Relaxed structures: Fe5Ni6Al

A uniaxial stress strained Fe5Ni6Al along [001]. Positive strain is tensile. Indices refer to the conventional cell of the ordered crystal (Immm). On the tetragonal axes of the simpler crystal in which Al and Fe aren't told apart, [001] is of the type <110>. The atoms and the rest of the lattice relaxed, so that the only stress is the imposed one.

Fe5Ni6Al (Immm), -0.75% uniaxial strain along [001], spin-polarized, relaxed in PBEsol:
{"group": "Immm", "cell": {"a": 3.544, "b": 7.046, "c": 10.454}, "sites": [["Al", "2d", 0, 0.5, 0], ["Fe", "2a", 0, 0, 0], ["Fe", "4i", 0, 0, 0.3262], ["Fe", "4j", 0, 0.5, 0.3333], ["Ni", "4h", 0, 0.2508, 0.5], ["Ni", "8l", 0, 0.2499, 0.1679]]}

Fe5Ni6Al (Immm), +0.75% uniaxial strain along [001], spin-polarized, relaxed in PBEsol:
{"group": "Immm", "cell": {"a": 3.519, "b": 7.015, "c": 10.612}, "sites": [["Al", "2d", 0, 0.5, 0], ["Fe", "2a", 0, 0, 0], ["Fe", "4i", 0, 0, 0.3261], ["Fe", "4j", 0, 0.5, 0.3335], ["Ni", "4h", 0, 0.2507, 0.5], ["Ni", "8l", 0, 0.25, 0.1679]]}

Fe5Ni6Al (Immm), +1.5% uniaxial strain along [001], spin-polarized, relaxed in PBEsol:
{"group": "Immm", "cell": {"a": 3.506, "b": 7.003, "c": 10.691}, "sites": [["Al", "2d", 0, 0.5, 0], ["Fe", "2a", 0, 0, 0], ["Fe", "4i", 0, 0, 0.326], ["Fe", "4j", 0, 0.5, 0.3336], ["Ni", "4h", 0, 0.2507, 0.5], ["Ni", "8l", 0, 0.25, 0.1679]]}

Fe5Ni6Al (Immm), +1.5% uniaxial strain along [001], other dimensions held, spin-polarized, relaxed in PBEsol:
{"group": "Immm", "cell": {"a": 3.531, "b": 7.03, "c": 10.691}, "sites": [["Al", "2d", 0, 0.5, 0], ["Fe", "2a", 0, 0, 0], ["Fe", "4i", 0, 0, 0.3258], ["Fe", "4j", 0, 0.5, 0.3336], ["Ni", "4h", 0, 0.2506, 0.5], ["Ni", "8l", 0, 0.25, 0.1679]]}
